Relaxed structures: Ga5Al3Se8

In Ga5Al3Se8, one Al atom in 12 (site 2 of 3) was replaced by Si or Cd. All runs used one cell of 64 atoms, in which the atoms and the lattice relaxed.

Si substituting for Al (site 2 of 3) in Ga5Al3Se8 (P3m1), 1 in 12, spin-polarized, relaxed in r2SCAN+D3(BJ):
{"group": "P3m1", "cell": {"a": 7.503, "c": 32.269}, "sites": [["Al", "1b", "1/3", "2/3", 0.2116], ["Al", "1c", "2/3", "1/3", 0.4632], ["Al", "3d", 0.1668, 0.3336, 0.4633], ["Al", "3d", 0.3333, 0.1666, 0.2116], ["Al", "3d", 0.5037, 0.0073, 0.7123], ["Ga", "1a", 0, 0, 0.7888], ["Ga", "1b", "1/3", "2/3", 0.2886], ["Ga", "1c", "2/3", "1/3", 0.0377], ["Ga", "1c", "2/3", "1/3", 0.5402], ["Ga", "1c", "2/3", "1/3", 0.9624], ["Ga", "3d", 0.1666, 0.3332, 0.9625], ["Ga", "3d", 0.1666, 0.3333, 0.0378], ["Ga", "3d", 0.1669, 0.3338, 0.5402], ["Ga", "3d", 0.3333, 0.1667, 0.2886], ["Ga", "3d", 0.5033, 0.0065, 0.7885], ["Se", "1a", 0, 0, 0.0738], ["Se", "1a", 0, 0, 0.9268], ["Se", "1b", "1/3", "2/3", 0.4284], ["Se", "1b", "1/3", "2/3", 0.5769], ["Se", "1c", "2/3", "1/3", 0.1768], ["Se", "1c", "2/3", "1/3", 0.3248], ["Se", "1c", "2/3", "1/3", 0.6754], ["Se", "1c", "2/3", "1/3", 0.8267], ["Se", "3d", 0.0005, 0.5002, 0.9268], ["Se", "3d", 0.1651, 0.3301, 0.6792], ["Se", "3d", 0.1663, 0.3325, 0.8237], ["Se", "3d", 0.1667, 0.3333, 0.3248], ["Se", "3d", 0.1667, 0.3333, 0.1768], ["Se", "3d", 0.3331, 0.1666, 0.5764], ["Se", "3d", 0.3333, 0.1667, 0.4286], ["Se", "3d", 0.5001, 0.0001, 0.0737], ["Si", "1a", 0, 0, 0.713]]}

Si substituting for Al (site 2 of 3) in Ga5Al3Se8 (P3m1), 1 in 12, spin-polarized, relaxed in PBE+D3(BJ):
{"group": "P3m1", "cell": {"a": 7.515, "c": 31.9}, "sites": [["Al", "1b", "1/3", "2/3", 0.2113], ["Al", "1c", "2/3", "1/3", 0.4629], ["Al", "3d", 0.1671, 0.3341, 0.4629], ["Al", "3d", 0.3335, 0.1667, 0.2113], ["Al", "3d", 0.5056, 0.0111, 0.7114], ["Ga", "1a", 0, 0, 0.7889], ["Ga", "1b", "1/3", "2/3", 0.2892], ["Ga", "1c", "2/3", "1/3", 0.0383], ["Ga", "1c", "2/3", "1/3", 0.5407], ["Ga", "1c", "2/3", "1/3", 0.9617], ["Ga", "3d", 0.1664, 0.3328, 0.962], ["Ga", "3d", 0.1665, 0.3331, 0.0385], ["Ga", "3d", 0.1672, 0.3345, 0.5409], ["Ga", "3d", 0.3335, 0.1667, 0.2892], ["Ga", "3d", 0.5044, 0.0088, 0.7886], ["Se", "1a", 0, 0, 0.0758], ["Se", "1a", 0, 0, 0.9247], ["Se", "1b", "1/3", "2/3", 0.4268], ["Se", "1b", "1/3", "2/3", 0.5792], ["Se", "1c", "2/3", "1/3", 0.1753], ["Se", "1c", "2/3", "1/3", 0.3268], ["Se", "1c", "2/3", "1/3", 0.6724], ["Se", "1c", "2/3", "1/3", 0.8286], ["Se", "3d", 0.0007, 0.5003, 0.9249], ["Se", "3d", 0.1647, 0.3293, 0.6774], ["Se", "3d", 0.1666, 0.3332, 0.8247], ["Se", "3d", 0.1667, 0.3333, 0.3267], ["Se", "3d", 0.1667, 0.3333, 0.1754], ["Se", "3d", 0.333, 0.1665, 0.5782], ["Se", "3d", 0.3332, 0.1666, 0.4272], ["Se", "3d", 0.5001, 0.0002, 0.0757], ["Si", "1a", 0, 0, 0.7121]]}

Cd substituting for Al (site 2 of 3) in Ga5Al3Se8 (P3m1), 1 in 12, spin-polarized, relaxed in r2SCAN+D3(BJ):
{"group": "P3m1", "cell": {"a": 7.534, "c": 32.199}, "sites": [["Al", "1b", "1/3", "2/3", 0.2114], ["Al", "1c", "2/3", "1/3", 0.463], ["Al", "3d", 0.01, 0.505, 0.7097], ["Al", "3d", 0.1665, 0.333, 0.4631], ["Al", "3d", 0.3334, 0.1667, 0.2115], ["Cd", "1a", 0, 0, 0.7182], ["Ga", "1a", 0, 0, 0.798], ["Ga", "1b", "1/3", "2/3", 0.2886], ["Ga", "1c", "2/3", "1/3", 0.0379], ["Ga", "1c", "2/3", "1/3", 0.5401], ["Ga", "1c", "2/3", "1/3", 0.9624], ["Ga", "3d", 0.0009, 0.5004, 0.7875], ["Ga", "3d", 0.1665, 0.3329, 0.5402], ["Ga", "3d", 0.1667, 0.3335, 0.0379], ["Ga", "3d", 0.1669, 0.3337, 0.9624], ["Ga", "3d", 0.3333, 0.1667, 0.2886], ["Se", "1a", 0, 0, 0.0737], ["Se", "1a", 0, 0, 0.9271], ["Se", "1b", "1/3", "2/3", 0.4285], ["Se", "1b", "1/3", "2/3", 0.5759], ["Se", "1c", "2/3", "1/3", 0.1768], ["Se", "1c", "2/3", "1/3", 0.3247], ["Se", "1c", "2/3", "1/3", 0.6797], ["Se", "1c", "2/3", "1/3", 0.8236], ["Se", "3d", 0.1667, 0.3333, 0.1768], ["Se", "3d", 0.1667, 0.3334, 0.3247], ["Se", "3d", 0.1705, 0.3411, 0.6759], ["Se", "3d", 0.1715, 0.343, 0.8269], ["Se", "3d", 0.3333, 0.1667, 0.4283], ["Se", "3d", 0.3335, 0.1668, 0.5762], ["Se", "3d", 0.5, 0, 0.0738], ["Se", "3d", 0.5001, 0.0002, 0.9269]]}

Cd substituting for Al (site 2 of 3) in Ga5Al3Se8 (P3m1), 1 in 12, spin-polarized, relaxed in PBE+D3(BJ):
{"group": "P3m1", "cell": {"a": 7.55, "c": 31.759}, "sites": [["Al", "1b", "1/3", "2/3", 0.2108], ["Al", "1c", "2/3", "1/3", 0.4626], ["Al", "3d", 0.0131, 0.5066, 0.7091], ["Al", "3d", 0.1665, 0.3329, 0.4626], ["Al", "3d", 0.3333, 0.1667, 0.2108], ["Cd", "1a", 0, 0, 0.7174], ["Ga", "1a", 0, 0, 0.7971], ["Ga", "1b", "1/3", "2/3", 0.2891], ["Ga", "1c", "2/3", "1/3", 0.0387], ["Ga", "1c", "2/3", "1/3", 0.5409], ["Ga", "1c", "2/3", "1/3", 0.9617], ["Ga", "3d", 0.0053, 0.5026, 0.7883], ["Ga", "3d", 0.1665, 0.3329, 0.5409], ["Ga", "3d", 0.1668, 0.3337, 0.0386], ["Ga", "3d", 0.167, 0.334, 0.9617], ["Ga", "3d", 0.3333, 0.1667, 0.2891], ["Se", "1a", 0, 0, 0.0757], ["Se", "1a", 0, 0, 0.9252], ["Se", "1b", "1/3", "2/3", 0.4269], ["Se", "1b", "1/3", "2/3", 0.5778], ["Se", "1c", "2/3", "1/3", 0.175], ["Se", "1c", "2/3", "1/3", 0.3264], ["Se", "1c", "2/3", "1/3", 0.6792], ["Se", "1c", "2/3", "1/3", 0.824], ["Se", "3d", 0.1667, 0.3333, 0.175], ["Se", "3d", 0.1667, 0.3334, 0.3264], ["Se", "3d", 0.1704, 0.3408, 0.6734], ["Se", "3d", 0.1711, 0.3422, 0.8292], ["Se", "3d", 0.3335, 0.1667, 0.4267], ["Se", "3d", 0.3335, 0.1667, 0.5781], ["Se", "3d", 0.5, 0, 0.0758], ["Se", "3d", 0.5002, 0.0003, 0.9249]]}
